Crystal record: V6GaRh (Pm-3)

This crystal was modelled from V3Ir (Pm-3n) by making a 1 + 1 superlattice of Ir and Ga (111) planes, then replacing Ir by Rh.

The geometry is from r2SCAN (VASP, 500 eV cutoff) under symmetry constraints. Single-point runs followed with LDA (GPAW). Values from PBEsol (VASP) and the machine-learned potential MACE-MPA-0 follow a separate relaxation.

Computing times, on virtual CPUs of a shared Intel Xeon server
Method | k-points | One run
r2SCAN (VASP) | 9×9×9 | not given
r2SCAN (GPAW) | 9×9×9 | 3.6 min on 6 CPUs
PBEsol (VASP) | 9×9×9 | not given
LDA (GPAW) | 9×9×9 | 3 min on 2 CPUs
SCAN (VASP) | 9×9×9 | not given
MVS (VASP) | 9×9×9 | not given
MACE-MPA-0 | n/a | under 1 s on 1 CPU
One run is the wall time to compute the 8-atom cell from scratch, at fixed geometry with those k-points, plus any analysis of its bands, orbitals and charges, which differs between methods.

The density of states is a broadened average over interpolated bands, and can be 20% or more from the value at the Fermi level itself.

The crystal is cubic (Pm-3). Its primitive cell in extended XYZ format, in Å:
8
Lattice="0 -3.8795 2.7432 -3.3597 -1.9397 -2.7432 3.3597 -1.9397 -2.7432" pbc="T T T"
V 0.832 -2.42 -3.422
V -0.832 -1.46 -2.064
V 1.68 -3.87 0.679
V 1.68 -1.949 -0.679
V -0.848 -2.429 0.679
V -2.512 -3.39 -0.679
Ga 0 0 0
Rh 0 -3.879 -1.372

Formation energy (eV/atom): r2SCAN gives −0.308, PBEsol gives −0.289, MACE-MPA-0 gives −0.264
Volume per atom (Å³): r2SCAN gives 13.41, PBEsol gives 13.13, MACE-MPA-0 gives 13.55
Bulk modulus (GPa): MACE-MPA-0 gives 160
Density of states at E_F (states/eV per atom): r2SCAN gives 0.98, PBEsol gives 1.12, LDA gives 1.17

It has no band gap in r2SCAN, and the states at the Fermi level are mainly V d.

At 0 K, MACE-MPA-0 finds no imaginary vibration in a supercell of 64 atoms.